Relaxed structures: Sr2Pt3AgSn4

One point defect at a time was put into Sr2Pt3AgSn4: Sr vacancy; Sn vacancy (site 3 of 3); Ag-on-Pt antisite (4-fold site). The perfect cell has 30 atoms. Its lattice was held, and the atoms relaxed.

Sr2Pt3AgSn4 (P-4m2), relaxed in r2SCAN+D3(BJ):
{"group": "P-4m2", "cell": {"a": 4.639, "c": 10.762}, "sites": [["Ag", "1b", 0.5, 0.5, 0], ["Pt", "1a", 0, 0, 0], ["Pt", "2g", 0, 0.5, 0.3748], ["Sn", "1c", 0.5, 0.5, 0.5], ["Sn", "1d", 0, 0, 0.5], ["Sn", "2g", 0, 0.5, 0.1304], ["Sr", "2g", 0, 0.5, 0.7525]]}

A neutral Sr vacancy in Sr2Pt3AgSn4 (P-4m2), 30-atom cell, relaxed in r2SCAN:
29
Lattice="4.6714 4.6714 0 -9.3428 4.6714 0 0 0 10.7968" pbc="T T T"
Ag -2.326 2.269 0.006
Ag 2.326 2.402 0.006
Pt -4.671 4.671 0.024
Ag -2.336 7.007 0.025
Sn -2.253 4.613 1.397
Sn -7.09 4.73 1.397
Sn 2.336 4.671 1.495
Sr -4.694 2.371 2.673
Sr -4.649 6.972 2.673
Pt -6.962 4.618 4.046
Pt -2.381 4.725 4.046
Pt 2.336 4.671 4.104
Sn 0.023 0.022 5.343
Sn 2.308 2.308 5.337
Sn -2.308 2.363 5.337
Sn -0.023 4.649 5.343
Sn -4.671 4.671 5.443
Sn -2.336 7.007 5.449
Pt 0 2.336 6.742
Pt -4.699 7.028 6.749
Pt 0.028 6.986 6.749
Sr -7.028 4.685 8.138
Sr -2.315 4.658 8.138
Sr 2.336 4.671 8.074
Sn 0 2.336 9.401
Sn -4.675 2.353 9.398
Sn -4.668 6.99 9.398
Pt 4.604 4.646 10.779
Pt 0.068 4.697 10.779

A neutral Sr vacancy in Sr2Pt3AgSn4 (P-4m2), 30-atom cell, relaxed in PBEsol:
29
Lattice="4.6333 4.6333 0 -9.2666 4.6333 0 0 0 10.7492" pbc="T T T"
Pt -4.633 4.633 0.031
Ag -2.317 6.95 0.036
Sn -2.223 4.557 1.376
Sn -7.043 4.709 1.376
Sn 2.317 4.633 1.51
Sr -4.663 2.358 2.659
Sr -4.603 6.909 2.659
Pt -6.904 4.577 4.006
Pt -2.363 4.69 4.006
Pt 2.317 4.633 4.096
Sn -2.292 2.351 5.318
Sn -0.029 4.615 5.326
Sn -9.238 4.651 5.326
Sn -6.975 6.916 5.318
Sn -4.633 4.633 5.415
Sn -2.317 6.95 5.424
Pt 0 2.317 6.729
Pt 0.026 6.933 6.73
Pt -4.659 6.966 6.73
Sr 2.317 4.633 8.033
Sr -6.972 4.649 8.105
Sr -2.294 4.617 8.105
Sn -4.647 2.341 9.354
Sn 0 2.317 9.369
Sn -4.619 6.926 9.354
Ag -2.321 2.227 10.743
Ag 2.321 2.407 10.743
Pt 4.548 4.602 10.728
Pt 0.085 4.664 10.728

A neutral Sn vacancy (site 3 of 3) in Sr2Pt3AgSn4 (P-4m2), 30-atom cell, relaxed in r2SCAN:
29
Lattice="4.6714 4.6714 0 -9.3428 4.6714 0 0 0 10.7968" pbc="T T T"
Pt -0.089 4.837 0.048
Pt -4.582 9.177 0.048
Pt -4.671 4.671 0.085
Sn 2.336 4.671 1.223
Sn -2.372 4.526 1.381
Sn -6.97 4.817 1.381
Sr -4.623 7.033 2.648
Sr -0.048 6.981 2.648
Sr 0 2.336 2.787
Pt 2.336 4.671 3.926
Pt -7.004 4.67 4.057
Pt -2.338 4.673 4.057
Sn -2.383 2.316 5.391
Sn 0.028 4.719 5.39
Sn -6.96 7.027 5.391
Sn -2.336 7.007 5.448
Sn -4.699 9.295 5.39
Sn -4.671 4.671 5.455
Pt 0 2.336 6.595
Pt -4.663 2.339 6.854
Pt -4.68 7.004 6.854
Sr -7.143 4.65 8.168
Sr -2.199 4.693 8.168
Sr 2.336 4.671 8.163
Sn -4.395 2.412 9.527
Sn -4.948 6.931 9.527
Ag -1.429 2.285 10.583
Ag 1.429 2.387 10.583
Ag -2.336 7.007 10.783

A neutral Sn vacancy (site 3 of 3) in Sr2Pt3AgSn4 (P-4m2), 30-atom cell, relaxed in PBEsol:
29
Lattice="4.6333 4.6333 0 -9.2666 4.6333 0 0 0 10.7492" pbc="T T T"
Pt -0.094 4.768 0.036
Pt -4.54 9.131 0.036
Pt -4.633 4.633 0.084
Sn 2.317 4.633 1.211
Sn -2.354 4.474 1.375
Sn -6.913 4.793 1.375
Sr -0.054 6.914 2.64
Sr -4.579 6.986 2.64
Sr 0 2.317 2.757
Pt 2.317 4.633 3.896
Pt -6.952 4.637 4.027
Pt -2.314 4.629 4.027
Sn -2.347 2.297 5.376
Sn -4.633 4.633 5.431
Sn 0.028 4.665 5.374
Sn -2.317 6.95 5.424
Sn -6.92 6.97 5.376
Sn -4.662 9.235 5.374
Pt 0 2.317 6.655
Pt -4.62 2.316 6.837
Pt -4.647 6.951 6.837
Sr -7.086 4.602 8.136
Sr 2.317 4.633 8.121
Sr -2.181 4.664 8.136
Sn -4.331 2.384 9.495
Sn -4.936 6.883 9.495
Ag -1.426 2.262 10.49
Ag 1.426 2.371 10.49
Ag -2.317 6.95 10.737

A neutral Ag-on-Pt antisite (4-fold site) in Sr2Pt3AgSn4 (P-4m2), 30-atom cell, relaxed in r2SCAN:
{"group": "C222", "cell": {"a": 6.606, "b": 19.819, "c": 10.797}, "sites": [["Ag", "2a", 0, 0, 0], ["Ag", "2b", 0, 0.5, 0], ["Ag", "4g", 0, 0.1647, 0], ["Pt", "4g", 0, 0.3298, 0], ["Pt", "4k", 0.25, 0.25, 0.3761], ["Pt", "8l", 0.2497, 0.4163, 0.6221], ["Sn", "2c", 0, 0.5, 0.5], ["Sn", "2d", 0, 0, 0.5], ["Sn", "4h", 0, 0.1671, 0.5], ["Sn", "4h", 0, 0.3329, 0.5], ["Sn", "4k", 0.25, 0.25, 0.131], ["Sn", "8l", 0.2363, 0.4132, 0.8658], ["Sr", "4k", 0.25, 0.25, 0.752], ["Sr", "8l", 0.2469, 0.0832, 0.2488]]}

A neutral Ag-on-Pt antisite (4-fold site) in Sr2Pt3AgSn4 (P-4m2), 30-atom cell, relaxed in PBEsol:
{"group": "C222", "cell": {"a": 6.552, "b": 19.657, "c": 10.749}, "sites": [["Ag", "2a", 0, 0, 0], ["Ag", "2b", 0, 0.5, 0], ["Ag", "4g", 0, 0.1655, 0], ["Pt", "4g", 0, 0.33, 0], ["Pt", "4k", 0.25, 0.25, 0.3753], ["Pt", "8l", 0.2498, 0.4165, 0.6237], ["Sn", "2c", 0, 0.5, 0.5], ["Sn", "2d", 0, 0, 0.5], ["Sn", "4h", 0, 0.1669, 0.5], ["Sn", "4h", 0, 0.3331, 0.5], ["Sn", "4k", 0.25, 0.25, 0.1314], ["Sn", "8l", 0.2384, 0.4135, 0.8668], ["Sr", "4k", 0.25, 0.25, 0.7518], ["Sr", "8l", 0.2477, 0.0832, 0.2486]]}

A neutral Ag-on-Pt antisite (4-fold site) in Sr2Pt3AgSn4 (P-4m2), 30-atom cell, relaxed in r2SCAN+D3(BJ):
{"group": "C222", "cell": {"a": 6.561, "b": 19.683, "c": 10.762}, "sites": [["Ag", "2a", 0, 0, 0], ["Ag", "2b", 0, 0.5, 0], ["Ag", "4g", 0, 0.1649, 0], ["Pt", "4g", 0, 0.33, 0], ["Pt", "4k", 0.25, 0.25, 0.3754], ["Pt", "8l", 0.2497, 0.4164, 0.623], ["Sn", "2c", 0, 0.5, 0.5], ["Sn", "2d", 0, 0, 0.5], ["Sn", "4h", 0, 0.167, 0.5], ["Sn", "4h", 0, 0.333, 0.5], ["Sn", "4k", 0.25, 0.25, 0.1314], ["Sn", "8l", 0.2372, 0.4134, 0.8659], ["Sr", "4k", 0.25, 0.25, 0.7518], ["Sr", "8l", 0.2471, 0.0832, 0.2488]]}
